Relaxed structures: Zr8N2O

Films of Zr8N2O with (010) faces were cut to different thicknesses. Each has the bulk's composition, and bare surfaces. Indices refer to the conventional cell of the ordered crystal (C2/m). The in-plane lattice was held at the bulk's, and all atoms relaxed.

Zr8N2O (C2/m), relaxed in r2SCAN+rVV10:
{"group": "C2/m", "cell": {"a": 10.269, "b": 7.67, "c": 4.863, "beta": 91.27}, "sites": [["N", "4i", 0.1142, 0.5, 0.2598], ["O", "2a", 0, 0, 0], ["Zr", "4i", 0.1097, 0.5, 0.7532], ["Zr", "4i", 0.1742, 0, 0.7342], ["Zr", "8j", 0.1058, 0.214, 0.2392]]}

The (010) surface of Zr8N2O (C2/m), 3.8 Å film, relaxed in r2SCAN:
11
Lattice="4.8782 0.0088 0 -0.2415 10.2921 0 0 0 16.2722" pbc="T T F"
Zr 3.618 4.119 6.619
Zr 1.019 6.182 6.619
N 1.26 1.02 8.136
Zr 3.637 1.064 8.136
Zr 1.222 3.132 8.136
O -0.121 5.146 8.136
Zr 3.415 7.169 8.136
Zr 1 9.236 8.136
N 3.377 9.281 8.136
Zr 3.618 4.119 9.653
Zr 1.019 6.182 9.653

The (010) surface of Zr8N2O (C2/m), 3.8 Å film, relaxed in PBEsol:
11
Lattice="4.8118 -0.0001 0 -0.2569 10.1815 0 0 0 16.2722" pbc="T T F"
Zr 3.566 4.066 6.629
Zr 0.989 6.115 6.629
N 1.23 1.024 8.136
Zr 3.599 1.047 8.136
Zr 1.204 3.123 8.136
O -0.128 5.091 8.136
Zr 3.351 7.058 8.136
Zr 0.956 9.135 8.136
N 3.325 9.157 8.136
Zr 3.566 4.066 9.643
Zr 0.989 6.115 9.643

The (010) surface of Zr8N2O (C2/m), 3.8 Å film, relaxed in r2SCAN+rVV10:
11
Lattice="4.8631 0.0078 0 -0.2429 10.2668 0 0 0 16.2722" pbc="T T F"
Zr 3.604 4.106 6.617
Zr 1.016 6.168 6.617
N 1.251 1.02 8.136
Zr 3.628 1.063 8.136
Zr 1.216 3.132 8.136
O -0.121 5.133 8.136
Zr 3.404 7.143 8.136
Zr 0.992 9.211 8.136
N 3.369 9.254 8.136
Zr 3.604 4.106 9.655
Zr 1.016 6.168 9.655

The (010) surface of Zr8N2O (C2/m), 7.6 Å film, relaxed in r2SCAN:
22
Lattice="4.8782 0.0088 0 -0.2415 10.2921 0 0 0 20.0908" pbc="T T F"
Zr 3.595 4.181 6.524
Zr 1.042 6.12 6.524
Zr 1.219 3.214 8.033
Zr 3.418 7.087 8.033
N 1.252 1.089 8.139
O -0.121 5.146 8.102
N 3.385 9.212 8.139
Zr 3.653 1.068 8.271
Zr 0.983 9.233 8.271
Zr 3.626 4.035 9.674
Zr 1.01 6.266 9.674
Zr 1.131 1.12 10.417
Zr 3.505 9.181 10.417
Zr 1.104 4.087 11.82
Zr 3.533 6.214 11.82
O 0 0 11.989
N 3.506 4.066 11.952
N 1.131 6.235 11.952
Zr 3.539 1.941 12.058
Zr 1.098 8.36 12.058
Zr 1.163 0.974 13.566
Zr 3.474 9.327 13.566

The (010) surface of Zr8N2O (C2/m), 7.6 Å film, relaxed in PBEsol:
22
Lattice="4.8118 -0.0001 0 -0.2569 10.1815 0 0 0 20.0908" pbc="T T F"
Zr 3.544 4.134 6.57
Zr 1.011 6.047 6.57
N 1.234 1.083 8.123
Zr 1.206 3.209 8.077
O -0.128 5.091 8.15
Zr 3.349 6.973 8.077
N 3.321 9.098 8.123
Zr 3.605 1.051 8.254
Zr 0.95 9.13 8.254
Zr 3.571 3.97 9.701
Zr 0.984 6.211 9.701
Zr 1.112 1.121 10.39
Zr 3.443 9.061 10.39
Zr 1.078 4.039 11.837
Zr 3.477 6.142 11.837
O 0 0 11.941
Zr 3.477 1.882 12.014
N 3.449 4.007 11.967
N 1.106 6.174 11.967
Zr 1.078 8.299 12.014
Zr 1.14 0.957 13.521
Zr 3.415 9.225 13.521

The (010) surface of Zr8N2O (C2/m), 7.6 Å film, relaxed in r2SCAN+rVV10:
22
Lattice="4.8631 0.0078 0 -0.2429 10.2668 0 0 0 20.0908" pbc="T T F"
Zr 3.583 4.166 6.528
Zr 1.038 6.109 6.528
Zr 1.215 3.211 8.039
Zr 3.405 7.063 8.039
N 1.247 1.086 8.139
O -0.121 5.133 8.106
N 3.373 9.188 8.139
Zr 3.643 1.067 8.268
Zr 0.977 9.207 8.268
Zr 3.613 4.022 9.677
Zr 1.007 6.252 9.677
Zr 1.128 1.119 10.414
Zr 3.492 9.156 10.414
Zr 1.099 4.074 11.823
Zr 3.521 6.201 11.823
O 0 0 11.985
N 3.495 4.055 11.952
N 1.125 6.22 11.952
Zr 3.527 1.93 12.051
Zr 1.093 8.345 12.051
Zr 1.159 0.976 13.563
Zr 3.461 9.299 13.563

The (010) surface of Zr8N2O (C2/m), 11.5 Å film, relaxed in r2SCAN:
33
Lattice="4.8782 0.0088 0 -0.2415 10.2921 0 0 0 23.9094" pbc="T T F"
Zr 3.617 4.178 6.543
Zr 1.019 6.123 6.543
Zr 1.233 3.231 8.026
Zr 3.404 7.07 8.026
N 1.259 1.091 8.079
O -0.121 5.146 8.134
N 3.378 9.21 8.079
Zr 3.65 1.073 8.212
Zr 0.987 9.228 8.212
Zr 3.633 4.043 9.734
Zr 1.004 6.258 9.734
Zr 1.14 1.114 10.341
Zr 3.497 9.187 10.341
O 0 0 11.955
Zr 3.537 1.798 11.955
Zr 1.105 4.038 11.955
N 3.508 3.96 11.955
N 1.129 6.341 11.955
Zr 3.531 6.263 11.955
Zr 1.1 8.503 11.955
Zr 1.14 1.114 13.568
Zr 3.497 9.187 13.568
Zr 3.633 4.043 14.175
Zr 1.004 6.258 14.175
Zr 3.65 1.073 15.697
Zr 0.987 9.228 15.697
N 1.259 1.091 15.831
O -0.121 5.146 15.775
N 3.378 9.21 15.831
Zr 1.233 3.231 15.884
Zr 3.404 7.07 15.884
Zr 3.617 4.178 17.366
Zr 1.019 6.123 17.366

The (010) surface of Zr8N2O (C2/m), 11.5 Å film, relaxed in PBEsol:
33
Lattice="4.8118 -0.0001 0 -0.2569 10.1815 0 0 0 23.9094" pbc="T T F"
Zr 3.563 4.127 6.593
Zr 0.992 6.054 6.593
N 1.24 1.085 8.085
Zr 1.217 3.221 8.083
Zr 3.338 6.961 8.083
N 3.315 9.096 8.085
Zr 3.602 1.055 8.212
O -0.128 5.091 8.18
Zr 0.953 9.126 8.212
Zr 3.577 3.98 9.757
Zr 0.978 6.202 9.757
Zr 1.129 1.1 10.344
Zr 3.426 9.081 10.344
O 0 0 11.955
Zr 3.487 1.763 11.955
N 3.459 3.919 11.955
Zr 1.086 3.989 11.955
Zr 3.469 6.192 11.955
N 1.096 6.262 11.955
Zr 1.068 8.418 11.955
Zr 1.129 1.1 13.566
Zr 3.426 9.081 13.566
Zr 3.577 3.98 14.152
Zr 0.978 6.202 14.152
Zr 3.602 1.055 15.698
O -0.128 5.091 15.729
Zr 0.953 9.126 15.698
N 1.24 1.085 15.824
Zr 1.217 3.221 15.827
Zr 3.338 6.961 15.827
N 3.315 9.096 15.824
Zr 3.563 4.127 17.316
Zr 0.992 6.054 17.316

The (010) surface of Zr8N2O (C2/m), 11.5 Å film, relaxed in r2SCAN+rVV10:
33
Lattice="4.8631 0.0078 0 -0.2429 10.2668 0 0 0 23.9094" pbc="T T F"
Zr 3.603 4.164 6.55
Zr 1.017 6.111 6.55
Zr 1.227 3.228 8.037
Zr 3.393 7.046 8.037
N 1.253 1.088 8.085
O -0.121 5.133 8.141
N 3.367 9.186 8.085
Zr 3.639 1.073 8.216
Zr 0.981 9.202 8.216
Zr 3.619 4.031 9.739
Zr 1.002 6.244 9.739
Zr 1.136 1.113 10.344
Zr 3.484 9.162 10.344
O 0 0 11.955
Zr 3.524 1.792 11.955
Zr 1.101 4.025 11.955
N 3.497 3.952 11.955
Zr 3.519 6.25 11.955
N 1.124 6.323 11.955
Zr 1.096 8.483 11.955
Zr 1.136 1.113 13.565
Zr 3.484 9.162 13.565
Zr 3.619 4.031 14.171
Zr 1.002 6.244 14.171
Zr 3.639 1.073 15.694
Zr 0.981 9.202 15.694
N 1.253 1.088 15.825
O -0.121 5.133 15.768
N 3.367 9.186 15.825
Zr 1.227 3.228 15.872
Zr 3.393 7.046 15.872
Zr 3.603 4.164 17.359
Zr 1.017 6.111 17.359
